Monoclinic BaWP2O8 from first principles

BaWP2O8 was derived from BaMoP2O8 (C2/m) by replacing Mo by W.

Method
PBEsol: plane-wave DFT (VASP), gave the structure
MACE-MPA-0: machine-learned potential, relaxed for itself
LAK: meta-GGA DFT (VASP), at the PBEsol geometry

Computing times, on virtual CPUs of a shared server
Method | k-points | One run
PBEsol (VASP) | 7×7×4 | 3.4 min on 2 CPUs
LAK (VASP) | 7×7×4 | 6.8 min on 4 CPUs
HSEsol (VASP) | 4×4×2 | 9.7 min on 16 CPUs
MACE-MPA-0 | n/a | under 1 s on 1 CPU
One run is the wall time to compute the 12-atom cell from scratch, at fixed geometry with those k-points, plus any analysis of its bands, orbitals and charges, which differs between methods.

The density of states is a broadened average over interpolated bands, and can be 20% or more from the value at the Fermi level itself. The orbitals' densities at the program's own Fermi level add up to more than the PBEsol density of states. Two such values in three are over 10% too low, and some by half. The formation energy's elemental references include orthorhombic P.

Structure
The crystal is monoclinic (C2/m). Its primitive cell in extended XYZ format, in Å:
12
Lattice="-0.2879 -2.6522 -4.1912 -0.2879 2.6522 -4.1912 7.7265 0 -0.0066" pbc="T T T"
O 2.119 -1.271 -4.456
O 0.409 0 -5.773
O 5.032 1.271 -3.933
O 4.235 0 -1.93
O 2.916 0 -6.459
O 5.032 -1.271 -3.933
O 6.741 0 -2.616
O 2.119 1.271 -4.456
P 5.29 0 -3.06
P 1.861 0 -5.329
W 3.863 0 -0.003
Ba 0 0 0

Stability
At 0 K, MACE-MPA-0 finds a vibration that is very soft or unstable.

Properties
Property | Method and value
Formation energy (eV/atom) | PBEsol gives −2.384
Volume per atom (Å³) | PBEsol gives 14.32, MACE-MPA-0 gives 15.03
Bulk modulus (GPa) | MACE-MPA-0 gives 55
Density of states within 0.4 eV of E_F (states/eV per atom) | PBEsol gives 0.52, LAK gives 0.47

It has no band gap in PBEsol, and the states at the Fermi level are mainly W d.